Relaxed structures: Ti4CrCN4

One point defect at a time was put into Ti4CrCN4: N vacancy (next to 3 Cr and 3 Ti); Ti-on-Cr antisite. The perfect cell has 40 atoms. Its lattice was held, and the atoms relaxed.

Ti4CrCN4 (R-3m), spin-polarized, relaxed in r2SCAN+rVV10:
{"group": "R-3m", "cell": {"a": 3.0, "c": 36.301}, "sites": [["C", "3a", 0, 0, 0], ["Cr", "3b", 0, 0, 0.5], ["N", "6c", 0, 0, 0.1983], ["N", "6c", 0, 0, 0.4021], ["Ti", "6c", 0, 0, 0.1016], ["Ti", "6c", 0, 0, 0.2998]]}

A neutral N vacancy (next to 3 Cr and 3 Ti) in Ti4CrCN4 (R-3m), 40-atom cell, spin-polarized, relaxed in r2SCAN:
{"group": "R3m", "cell": {"a": 6.01, "c": 36.381}, "sites": [["C", "3a", 0, 0, 0.4999], ["C", "9b", 0.1669, 0.3337, 0.8333], ["Cr", "3a", 0, 0, 0], ["Cr", "9b", 0.1676, 0.3352, 0.3343], ["N", "3a", 0, 0, 0.0978], ["N", "3a", 0, 0, 0.6969], ["N", "3a", 0, 0, 0.9023], ["N", "9b", 0.0006, 0.5003, 0.9026], ["N", "9b", 0.1668, 0.3336, 0.431], ["N", "9b", 0.1668, 0.3336, 0.635], ["N", "9b", 0.1677, 0.3354, 0.031], ["Ti", "3a", 0, 0, 0.2001], ["Ti", "3a", 0, 0, 0.3985], ["Ti", "3a", 0, 0, 0.6023], ["Ti", "3a", 0, 0, 0.7997], ["Ti", "9b", 0, 0.5, 0.7999], ["Ti", "9b", 0.0008, 0.5004, 0.2005], ["Ti", "9b", 0.0087, 0.5044, 0.6011], ["Ti", "9b", 0.1677, 0.3353, 0.7312]]}

A neutral N vacancy (next to 3 Cr and 3 Ti) in Ti4CrCN4 (R-3m), 40-atom cell, spin-polarized, relaxed in PBEsol:
{"group": "R3m", "cell": {"a": 5.972, "c": 35.805}, "sites": [["C", "3a", 0, 0, 0.5001], ["C", "9b", 0.0003, 0.5002, 0.5], ["Cr", "3a", 0, 0, 0.9999], ["Cr", "9b", 0.0028, 0.5014, 0.9978], ["N", "3a", 0, 0, 0.0971], ["N", "3a", 0, 0, 0.3039], ["N", "3a", 0, 0, 0.9027], ["N", "9b", 0.0004, 0.5002, 0.6978], ["N", "9b", 0.0004, 0.5002, 0.9029], ["N", "9b", 0.0017, 0.5009, 0.3037], ["N", "9b", 0.1672, 0.3343, 0.4301], ["Ti", "3a", 0, 0, 0.2005], ["Ti", "3a", 0, 0, 0.3962], ["Ti", "3a", 0, 0, 0.6036], ["Ti", "3a", 0, 0, 0.7994], ["Ti", "9b", 0.0002, 0.5001, 0.2004], ["Ti", "9b", 0.0026, 0.5013, 0.6035], ["Ti", "9b", 0.167, 0.3341, 0.1323], ["Ti", "9b", 0.1712, 0.3423, 0.731]]}

A neutral N vacancy (next to 3 Cr and 3 Ti) in Ti4CrCN4 (R-3m), 40-atom cell, spin-polarized, relaxed in r2SCAN+rVV10:
{"group": "R3m", "cell": {"a": 6.0, "c": 36.301}, "sites": [["C", "3a", 0, 0, 0.4999], ["C", "9b", 0.1669, 0.3337, 0.8333], ["Cr", "3a", 0, 0, 0], ["Cr", "9b", 0.1673, 0.3347, 0.3343], ["N", "3a", 0, 0, 0.0978], ["N", "3a", 0, 0, 0.6968], ["N", "3a", 0, 0, 0.9023], ["N", "9b", 0.0006, 0.5003, 0.9026], ["N", "9b", 0.1668, 0.3336, 0.4309], ["N", "9b", 0.1668, 0.3336, 0.6351], ["N", "9b", 0.1677, 0.3353, 0.0309], ["Ti", "3a", 0, 0, 0.2002], ["Ti", "3a", 0, 0, 0.3983], ["Ti", "3a", 0, 0, 0.6023], ["Ti", "3a", 0, 0, 0.7997], ["Ti", "9b", 0.0001, 0.5, 0.7999], ["Ti", "9b", 0.0008, 0.5004, 0.2006], ["Ti", "9b", 0.0082, 0.5041, 0.6012], ["Ti", "9b", 0.1677, 0.3353, 0.7311]]}

A neutral Ti-on-Cr antisite in Ti4CrCN4 (R-3m), 40-atom cell, spin-polarized, relaxed in r2SCAN:
{"group": "R-3m", "cell": {"a": 6.01, "c": 36.381}, "sites": [["C", "3b", 0, 0, 0.5], ["C", "9d", 0, 0.5, 0.5], ["Cr", "9e", 0, 0.5, 0], ["N", "6c", 0, 0, 0.0982], ["N", "6c", 0, 0, 0.3016], ["N", "18h", 0.0002, 0.5001, 0.9017], ["N", "18h", 0.0027, 0.5014, 0.3011], ["Ti", "3a", 0, 0, 0], ["Ti", "6c", 0, 0, 0.2001], ["Ti", "6c", 0, 0, 0.3988], ["Ti", "18h", 0, 0.5, 0.7999], ["Ti", "18h", 0.0015, 0.5007, 0.3993]]}

A neutral Ti-on-Cr antisite in Ti4CrCN4 (R-3m), 40-atom cell, spin-polarized, relaxed in PBEsol:
{"group": "R-3m", "cell": {"a": 5.972, "c": 35.805}, "sites": [["C", "3b", 0, 0, 0.5], ["C", "9d", 0, 0.5, 0.5], ["Cr", "9e", 0, 0.5, 0], ["N", "6c", 0, 0, 0.0978], ["N", "6c", 0, 0, 0.3025], ["N", "18h", 0.0003, 0.5002, 0.9021], ["N", "18h", 0.0024, 0.5012, 0.3016], ["Ti", "3a", 0, 0, 0], ["Ti", "6c", 0, 0, 0.2001], ["Ti", "6c", 0, 0, 0.397], ["Ti", "18h", 0.0003, 0.5002, 0.2005], ["Ti", "18h", 0.0038, 0.5019, 0.3985]]}

A neutral Ti-on-Cr antisite in Ti4CrCN4 (R-3m), 40-atom cell, spin-polarized, relaxed in r2SCAN+rVV10:
{"group": "R-3m", "cell": {"a": 6.0, "c": 36.301}, "sites": [["C", "3a", 0, 0, 0], ["C", "9e", 0, 0.5, 0], ["Cr", "9d", 0, 0.5, 0.5], ["N", "6c", 0, 0, 0.1983], ["N", "6c", 0, 0, 0.4018], ["N", "18h", 0.0001, 0.5001, 0.4017], ["N", "18h", 0.0027, 0.5014, 0.8011], ["Ti", "3b", 0, 0, 0.5], ["Ti", "6c", 0, 0, 0.1012], ["Ti", "6c", 0, 0, 0.2998], ["Ti", "18h", 0, 0.5, 0.2998], ["Ti", "18h", 0.0015, 0.5007, 0.8993]]}
